Computed properties of Cr4NbGa3 (I4/mmm)

Cr4NbGa3 was derived from Ti4NbGa3 (I4/mmm) by replacing Ti by Zr, then replacing Zr by Cr.

r2SCAN: meta-GGA DFT (VASP), gave the structure
PBEsol: plane-wave DFT (VASP), relaxed for itself
PET-OMat-S: machine-learned potential, relaxed for itself

Computing times, on virtual CPUs of a shared Intel Xeon server
Method | k-points | One run
r2SCAN (VASP) | 8×8×8 | 5.3 min on 4 CPUs
PBEsol (VASP) | 8×8×8 | 3.1 min on 4 CPUs
MS1 (VASP) | 8×8×8 | 14 min on 2 CPUs
PET-OMat-S | n/a | under 1 s on 1 CPU
One run is the wall time to compute the 8-atom cell from scratch, at fixed geometry with those k-points, plus any analysis of its bands, orbitals and charges, which differs between methods.

r2SCAN tends to overstate a metal's moments. The density of states is a broadened average over interpolated bands, and can be 20% or more from the value at the Fermi level itself. The spins were started parallel, and another order may lie lower.

The crystal is tetragonal (I4/mmm). Its primitive cell in extended XYZ format, in Å:
8
Lattice="0 -4.3135 0 -4.3135 0 0 2.1567 -2.1567 -6.1467" pbc="T T T"
Cr -2.157 -4.313 -4.581
Cr 0 -2.157 -1.566
Cr 0 -2.157 -4.581
Cr -2.157 -4.313 -1.566
Ga -2.157 -2.157 0
Ga -2.157 -2.157 -3.126
Ga 0 -4.313 -3.021
Nb 0 0 0

Property | r2SCAN | PBEsol | PET-OMat-S
Formation energy (eV/atom) | −0.077 | 0.027 | 0.024
Spin moment per atom (μB) | 1.21 | 1.04 | n/a
Volume per atom (Å³) | 14.30 | 13.60 | 14.35
Bulk modulus (GPa) | n/a | n/a | 139
Density of states at E_F (states/eV per atom) | 0.30 | 0.68 | n/a

It has no band gap in r2SCAN, and the states at the Fermi level are mainly Cr d.

At 0 K, PET-OMat-S finds no imaginary vibration in a supercell of 64 atoms.